Relaxed structures: KLaSn2O6

Hydrostatic pressure was applied to KLaSn2O6. The atoms and the lattice relaxed at each pressure.

KLaSn2O6 (P4/mmm), at 2.5 GPa, relaxed in PBE:
{"group": "P4/mmm", "cell": {"a": 4.071, "c": 8.217}, "sites": [["K", "1c", 0.5, 0.5, 0], ["La", "1d", 0.5, 0.5, 0.5], ["O", "1a", 0, 0, 0], ["O", "1b", 0, 0, 0.5], ["O", "4i", 0, 0.5, 0.2832], ["Sn", "2g", 0, 0, 0.2458]]}

KLaSn2O6 (P4/mmm), at 5 GPa, relaxed in PBE:
{"group": "P4/mmm", "cell": {"a": 4.049, "c": 8.177}, "sites": [["K", "1c", 0.5, 0.5, 0], ["La", "1d", 0.5, 0.5, 0.5], ["O", "1a", 0, 0, 0], ["O", "1b", 0, 0, 0.5], ["O", "4i", 0, 0.5, 0.2826], ["Sn", "2g", 0, 0, 0.2455]]}

KLaSn2O6 (P4/mmm), at 7.5 GPa, relaxed in PBE:
{"group": "P4/mmm", "cell": {"a": 4.029, "c": 8.141}, "sites": [["K", "1c", 0.5, 0.5, 0], ["La", "1d", 0.5, 0.5, 0.5], ["O", "1a", 0, 0, 0], ["O", "1b", 0, 0, 0.5], ["O", "4i", 0, 0.5, 0.2821], ["Sn", "2g", 0, 0, 0.2452]]}

KLaSn2O6 (P4/mmm), at 10 GPa, relaxed in PBE:
{"group": "P4/mmm", "cell": {"a": 4.01, "c": 8.106}, "sites": [["K", "1c", 0.5, 0.5, 0], ["La", "1d", 0.5, 0.5, 0.5], ["O", "1a", 0, 0, 0], ["O", "1b", 0, 0, 0.5], ["O", "4i", 0, 0.5, 0.2817], ["Sn", "2g", 0, 0, 0.245]]}
